Relaxed structures: B3P2As

Films of B3P2As with (11-20) faces were cut to different thicknesses. Each has the bulk's composition, and bare surfaces. Indices refer to the conventional cell of the ordered crystal (P3m1). On the cubic axes of the simpler crystal in which P and As aren't told apart, (11-20) is of the type {110}. The in-plane lattice was held at the bulk's, and all atoms relaxed.

B3P2As (P3m1), relaxed in r2SCAN (VASP):
{"group": "P3m1", "cell": {"a": 3.266, "c": 8.0}, "sites": [["As", "1b", "1/3", "2/3", 0.0819], ["B", "1a", 0, 0, 0.9907], ["B", "1b", "1/3", "2/3", 0.3421], ["B", "1c", "2/3", "1/3", 0.6668], ["P", "1a", 0, 0, 0.7474], ["P", "1c", "2/3", "1/3", 0.4211]]}

The (11-20) surface of B3P2As (P3m1), 4.9 Å film, relaxed in r2SCAN (VASP):
18
Lattice="8.0004 0 0 0 5.6563 0 0 0 16.2583" pbc="T T F"
As 7.32 0.934 6.212
P 2.022 2.865 6.379
P 4.604 4.759 6.374
B 5.372 0.805 6.835
B 0.162 2.688 6.767
B 2.758 4.584 6.858
P 1.926 0.128 8.129
B 7.977 0.14 8.129
B 2.613 1.966 8.129
P 4.572 1.997 8.129
B 5.185 3.869 8.129
As 7.255 3.88 8.129
B 5.372 0.805 9.423
B 2.758 4.584 9.4
B 0.162 2.688 9.491
P 2.022 2.865 9.879
P 4.604 4.759 9.884
As 7.32 0.934 10.046

The (11-20) surface of B3P2As (P3m1), 4.9 Å film, relaxed in PBEsol (GPAW):
18
Lattice="7.982 0 0 0 5.6433 0 0 0 16.2583" pbc="T T F"
As 7.302 0.925 6.214
P 2.021 2.856 6.385
P 4.596 4.75 6.372
B 0.17 2.667 6.793
B 5.367 0.796 6.867
B 2.761 4.566 6.886
P 1.915 0.136 8.129
B 7.95 0.156 8.129
B 2.598 1.969 8.129
P 4.553 2.006 8.129
B 5.157 3.877 8.129
As 7.228 3.88 8.129
B 5.367 0.796 9.392
B 2.761 4.566 9.372
B 0.17 2.667 9.466
P 2.021 2.856 9.873
P 4.596 4.75 9.886
As 7.302 0.925 10.044

The (11-20) surface of B3P2As (P3m1), 6.5 Å film, relaxed in r2SCAN (VASP):
24
Lattice="8.0004 0 0 0 5.6563 0 0 0 17.8874" pbc="T T F"
As 7.321 0.925 6.2
P 2.034 2.851 6.415
P 4.616 4.744 6.429
B 0.167 2.667 6.784
B 5.381 0.799 6.867
B 2.769 4.57 6.899
B 0.016 0.087 8.055
P 1.953 0.09 8.132
B 2.632 1.93 8.118
P 4.589 1.96 8.142
B 5.235 3.813 8.111
As 7.29 3.847 8.118
P 4.589 4.788 9.745
B 5.235 0.985 9.776
As 7.29 1.019 9.77
B 0.016 2.915 9.833
P 1.953 2.918 9.755
B 2.632 4.758 9.769
B 2.769 1.742 10.988
B 5.381 3.628 11.02
B 0.167 5.495 11.103
P 2.034 0.023 11.472
P 4.616 1.915 11.458
As 7.321 3.754 11.687

The (11-20) surface of B3P2As (P3m1), 6.5 Å film, relaxed in PBEsol (GPAW):
24
Lattice="7.982 0 0 0 5.6433 0 0 0 17.8874" pbc="T T F"
As 7.306 0.914 6.195
P 2.036 2.837 6.419
P 4.61 4.729 6.43
B 0.168 2.652 6.793
B 5.372 0.797 6.877
B 2.765 4.557 6.911
B 0.011 0.096 8.054
P 1.945 0.095 8.136
B 2.624 1.929 8.125
P 4.576 1.96 8.147
B 5.22 3.809 8.114
As 7.27 3.841 8.119
P 4.576 4.782 9.74
B 5.22 0.987 9.774
As 7.27 1.02 9.768
B 0.011 2.917 9.834
P 1.945 2.917 9.751
B 2.624 4.751 9.762
B 2.765 1.735 10.976
B 5.372 3.619 11.01
B 0.168 5.474 11.094
P 2.036 0.015 11.468
P 4.61 1.907 11.458
As 7.306 3.736 11.692

The (11-20) surface of B3P2As (P3m1), 8.1 Å film, relaxed in r2SCAN (VASP):
30
Lattice="8.0004 0 0 0 5.6563 0 0 0 19.5165" pbc="T T F"
As 7.332 0.906 6.189
P 2.05 2.834 6.411
P 4.625 4.729 6.424
B 0.18 2.648 6.762
B 5.394 0.782 6.864
B 2.781 4.554 6.898
B 0.019 0.076 8.06
P 1.957 0.083 8.129
B 2.64 1.927 8.134
P 4.595 1.953 8.139
B 5.231 3.814 8.13
As 7.295 3.837 8.079
B 5.239 0.98 9.758
As 7.31 0.994 9.758
B 0.043 2.889 9.758
P 1.99 2.873 9.758
B 2.625 4.755 9.758
P 4.6 4.758 9.758
P 1.957 0.083 11.388
B 2.64 1.927 11.382
P 4.595 1.953 11.378
B 5.231 3.814 11.386
As 7.295 3.837 11.437
B 0.019 0.076 11.456
B 2.781 4.554 12.619
B 5.394 0.782 12.652
B 0.18 2.648 12.755
P 2.05 2.834 13.105
P 4.625 4.729 13.093
As 7.332 0.906 13.327

The (11-20) surface of B3P2As (P3m1), 8.1 Å film, relaxed in PBEsol (GPAW):
30
Lattice="7.982 0 0 0 5.6433 0 0 0 19.5165" pbc="T T F"
As 7.318 0.892 6.186
P 2.052 2.82 6.417
P 4.619 4.713 6.426
B 0.182 2.631 6.774
B 5.387 0.778 6.876
B 2.778 4.539 6.913
B 0.014 0.084 8.061
P 1.949 0.089 8.134
B 2.633 1.926 8.141
P 4.583 1.952 8.144
B 5.215 3.809 8.137
As 7.274 3.832 8.08
B 5.225 0.98 9.758
As 7.289 0.995 9.758
B 0.042 2.887 9.758
P 1.986 2.871 9.758
B 2.615 4.748 9.758
P 4.586 4.752 9.758
P 1.949 0.089 11.382
B 2.633 1.926 11.375
P 4.583 1.952 11.373
B 5.215 3.809 11.38
As 7.274 3.832 11.436
B 0.014 0.084 11.455
B 5.387 0.778 12.64
B 2.778 4.539 12.603
B 0.182 2.631 12.743
P 2.052 2.82 13.099
P 4.619 4.713 13.091
As 7.318 0.892 13.331

The (11-20) surface of B3P2As (P3m1), 9.8 Å film, relaxed in r2SCAN (VASP):
36
Lattice="8.0004 0 0 0 5.6563 0 0 0 21.1456" pbc="T T F"
As 7.333 0.9 6.181
P 2.056 2.827 6.425
P 4.63 4.723 6.44
B 0.184 2.638 6.762
B 5.4 0.778 6.87
B 2.786 4.547 6.908
B 0.025 0.064 8.045
P 1.962 0.074 8.133
B 2.651 1.914 8.142
P 4.603 1.942 8.148
B 5.243 3.8 8.138
As 7.302 3.827 8.077
As 7.314 0.988 9.728
B 5.239 0.977 9.776
B 0.047 2.878 9.76
P 1.992 2.869 9.754
B 2.632 4.75 9.769
P 4.604 4.754 9.753
B 0.047 0.05 11.386
P 1.992 0.041 11.391
B 2.632 1.922 11.377
P 4.604 1.926 11.392
B 5.239 3.805 11.369
As 7.314 3.816 11.418
B 5.243 0.972 13.008
P 1.962 2.902 13.012
B 2.651 4.742 13.004
P 4.603 4.77 12.998
As 7.302 0.999 13.068
B 0.025 2.892 13.101
B 2.786 1.719 14.238
B 5.4 3.606 14.276
B 0.184 5.466 14.384
P 4.63 1.895 14.705
P 2.056 5.655 14.72
As 7.333 3.728 14.965

The (11-20) surface of B3P2As (P3m1), 9.8 Å film, relaxed in PBEsol (GPAW):
36
Lattice="7.982 0 0 0 5.6433 0 0 0 21.1456" pbc="T T F"
As 7.318 0.887 6.176
P 2.059 2.812 6.435
P 4.625 4.706 6.446
B 0.186 2.62 6.774
B 5.393 0.774 6.884
B 2.783 4.532 6.926
B 0.019 0.072 8.046
P 1.954 0.08 8.141
B 5.229 3.794 8.146
As 7.283 3.82 8.08
B 2.645 1.912 8.151
P 4.593 1.941 8.156
As 7.293 0.988 9.728
B 5.224 0.977 9.78
B 0.046 2.876 9.761
P 1.988 2.866 9.756
B 2.624 4.742 9.768
P 4.591 4.747 9.753
P 1.988 0.045 11.39
B 0.046 0.054 11.384
B 2.624 1.92 11.377
P 4.591 1.925 11.392
B 5.224 3.799 11.365
As 7.293 3.81 11.418
B 5.229 0.972 13
P 1.954 2.902 13.005
B 2.645 4.733 12.994
P 4.593 4.763 12.99
As 7.283 0.999 13.066
B 0.019 2.893 13.1
B 2.783 1.711 14.22
B 5.393 3.595 14.262
B 0.186 5.442 14.371
P 4.625 1.885 14.699
P 2.059 5.634 14.71
As 7.318 3.708 14.969
